Crystal record: SrZnOTe (Cmc21)

The starting structure is a calculated one from the Open Quantum Materials Database.

HSE06: hybrid DFT (our DFT code), gave the structure
r2SCAN: meta-GGA DFT (our DFT code), relaxed for itself
MACE-MPA-0+D3(BJ): machine-learned potential, relaxed for itself
MS2: meta-GGA DFT (VASP), at the HSE06 geometry

Computing times, on virtual CPUs of a shared AMD EPYC server
Method | k-points | One run
HSE06 (our DFT code) | 6×6×4 | 60 s on 4 CPUs
r2SCAN (our DFT code) | 6×6×4 | 1.8 min on 1 CPU
MS2 (VASP) | 6×6×4 | not given
TPSSh (VASP) | 4×4×2 | not given
MACE-MPA-0+D3(BJ) | n/a | under 1 s on 1 CPU
One run is the wall time to compute the 8-atom cell from scratch, at fixed geometry with those k-points, plus any analysis of its bands, orbitals and charges, which differs between methods.

Spin-orbit coupling is left out of the properties listed below, though the crystal holds Te.

The crystal is orthorhombic, Cmc21 (No. 36), with a = 4.267 Å, b = 13.939 Å, c = 6.420 Å. Its sites are O 4a (0, 0.5575, 0.437); Zn 4a (0, 0.5520, 0.128); Sr 4a (0, 0.1396, 0.500); Te 4a (0, 0.1588, 0.003). Zn has 2 O at 1.96 to 1.99 and 2 Te at 2.72 Å.

At 0 K, HSE06 finds no imaginary vibration at the zone centre.

Property | Method and value
Band gap (eV) | HSE06 gives 2.75, r2SCAN gives 2.41, MS2 gives 2.02
Formation energy (eV/atom) | HSE06 gives −1.708, r2SCAN gives −1.792, MACE-MPA-0+D3(BJ) gives −1.672
Volume per atom (Å³) | HSE06 gives 23.86, r2SCAN gives 23.73, MACE-MPA-0+D3(BJ) gives 23.00
Bulk modulus (GPa) | MACE-MPA-0+D3(BJ) gives 51
Harmonic-mean electron mass (m_e) | r2SCAN gives 0.221
Harmonic-mean hole mass (m_e) | r2SCAN gives 0.39
Shear modulus (GPa) | MACE-MPA-0+D3(BJ) gives 26
Debye temperature from elasticity (K) | MACE-MPA-0+D3(BJ) gives 255

In HSE06 the gap is direct. TASK in the program GPAW has no result, as it didn't converge within the allowed steps.